Computed properties of MnFe3 (Pmmn)

The starting structure is a calculated one from the Alexandria database (agm003264649).

How was it computed?
VASP relaxed the cell in PBEsol, with PBE PAW potentials (Mn_pv, Fe), a 500 eV cutoff, Gaussian smearing of 0.1 eV. That geometry also served for r2SCAN (VASP). A copy was also relaxed with the machine-learned potential SevenNet-0.

Computing times, on virtual CPUs of a shared Intel Xeon server
Method | k-points | One run
PBEsol (VASP) | 10×8×9 | 3.7 min on 8 CPUs
r2SCAN (VASP) | 10×8×9 | 5.8 min on 12 CPUs
mTASK (VASP) | 10×8×9 | 25 min on 12 CPUs
SevenNet-0 | n/a | under 1 s on 1 CPU
One run is the wall time to compute the 8-atom cell from scratch, at fixed geometry with those k-points, plus any analysis of its bands, orbitals and charges, which differs between methods.

The formation energy's elemental references include antiferromagnetic fcc Mn. The spins were started parallel, and another order may lie lower.

What does the calculation predict?
Formation energy (eV/atom): PBEsol gives −0.060, SevenNet-0 gives 0.023
Spin moment per atom (μB): PBEsol gives 0.00, r2SCAN gives 2.71
Volume per atom (Å³): PBEsol gives 9.90, SevenNet-0 gives 10.75
Bulk modulus (GPa): SevenNet-0 gives 131

It has no band gap in PBEsol, and the states at the Fermi level are mainly Fe d. The force field MEAM disagrees on the volume per atom, giving 11.91 Å³.

What is known of its stability?
At 0 K, SevenNet-0 finds no imaginary vibration in a supercell of 64 atoms.

Where are the atoms?
The crystal is orthorhombic (Pmmn). Its primitive cell in extended XYZ format, in Å:
8
Lattice="3.8545 0 0 0 4.8755 0 0 0 4.2158" pbc="T T T"
Mn 1.927 2.438 0.702
Mn 0 0 3.514
Fe 1.927 0 0.705
Fe 0 2.438 3.511
Fe 1.927 1.217 2.814
Fe 0 1.221 1.402
Fe 1.927 3.658 2.814
Fe 0 3.655 1.402